Relaxed structures: HfPdSi

In HfPdSi, one Si atom in 8 was replaced by Al or Sb. All runs used one cell of 24 atoms, in which the atoms and the lattice relaxed.

Al substituting for Si in HfPdSi (Pnma), 1 in 8, relaxed in PBE (VASP):
24
Lattice="-6.6174 3.8927 -0.0017 6.6174 3.8927 0.0017 -0.002 -3.8927 -7.6346" pbc="T T T"
Pd -2.339 0.973 -7.162
Pd 4.265 0.973 -7.153
Al -4.863 0.973 -6.706
Si 1.708 0.973 -6.69
Hf -0.205 -0.961 -6.266
Hf -0.205 2.907 -6.266
Hf 3.14 2.88 -5.166
Hf -3.477 2.959 -5.167
Si -1.603 0.973 -4.766
Si 5.05 0.973 -4.755
Pd 0.956 0.973 -4.289
Pd 0.952 4.866 -4.283
Pd -0.957 -0.972 -3.339
Pd -0.957 2.919 -3.339
Si -5.028 2.914 -2.868
Si 1.589 2.925 -2.867
Hf -3.128 0.973 -2.465
Hf 3.48 0.973 -2.439
Hf 0.158 0.973 -1.395
Hf 0.183 4.866 -1.372
Si -1.729 2.921 -0.951
Si 4.888 2.918 -0.949
Pd -4.259 2.887 -0.482
Pd 2.358 2.952 -0.48

Sb substituting for Si in HfPdSi (Pnma), 1 in 8, relaxed in PBE (VASP):
24
Lattice="-6.6362 3.945 0.0137 6.6362 3.945 -0.0137 0.0159 -3.945 -7.6549" pbc="T T T"
Pd -2.274 0.986 -7.215
Pd 4.323 0.986 -7.179
Sb -4.926 0.986 -6.683
Si 1.734 0.986 -6.701
Hf -0.232 -0.889 -6.253
Hf -0.232 2.861 -6.253
Hf 3.169 2.891 -5.176
Hf -3.467 3.027 -5.162
Si -1.636 0.986 -4.757
Si 5.077 0.986 -4.78
Pd 0.95 0.986 -4.289
Pd 0.911 4.931 -4.169
Pd -0.963 -0.976 -3.346
Pd -0.963 2.949 -3.346
Si 1.62 2.946 -2.899
Si -5.016 2.971 -2.885
Hf 3.513 0.986 -2.469
Hf -3.125 0.986 -2.447
Hf 0.148 0.986 -1.47
Hf 0.176 4.931 -1.369
Si -1.696 2.944 -0.951
Si 4.94 2.973 -0.964
Pd 2.398 3.059 -0.555
Pd -4.238 2.859 -0.541
